GeMoS3 (P21/m)

GeMoS3 was modelled from TiMoS3 (P21/m) by replacing Ti by Ge.

VASP relaxed the cell in PBEsol, with PBE PAW potentials (S, Ge_d, Mo_sv), a 500 eV cutoff, Gaussian smearing of 0.1 eV.

Computing times, on virtual CPUs of a shared Intel Xeon server
Method | k-points | One run
PBEsol (VASP) | 6×10×4 | 2.9 min on 2 CPUs
HSE06 (VASP) | 3×6×2 | 5.4 min on 12 CPUs
One run is the wall time to compute the 10-atom cell from scratch, at fixed geometry with those k-points, plus any analysis of its bands, orbitals and charges, which differs between methods.

A machine-learned potential finds that this structure, once disturbed, distorts and gains at least 13 meV per atom. The formation energy's elemental references include the S8 molecule. The density of states is a broadened average over interpolated bands, and can be 20% or more from the value at the Fermi level itself.

Method | Formation energy (eV/atom) | Volume per atom (Å³) | Density of states at E_F (states/eV per atom)
PBEsol | −0.541 | 18.02 | 0.16

It has no band gap in PBEsol, and the states at the Fermi level are mainly Mo d and S p. Local-orbital PBEsol in the program SIESTA disagrees on the formation energy, giving −0.685 eV/atom. The machine-learned potential MACE-MPA-0 has no result, as it relaxes the crystal to another structure.

data_GeMoS3
_symmetry_space_group_name_H-M 'P21/m'
_symmetry_Int_Tables_number 11
_cell_length_a 6.371
_cell_length_b 3.293
_cell_length_c 8.876
_cell_angle_alpha 90
_cell_angle_beta 104.63
_cell_angle_gamma 90
loop_
_atom_site_label
_atom_site_fract_x
_atom_site_fract_y
_atom_site_fract_z
S1 0.0323 0.25 0.8098
S2 0.5139 0.25 0.183
S3 0.2704 0.25 0.4927
Ge1 0.2828 0.75 0.0301
Mo1 0.1055 0.75 0.6193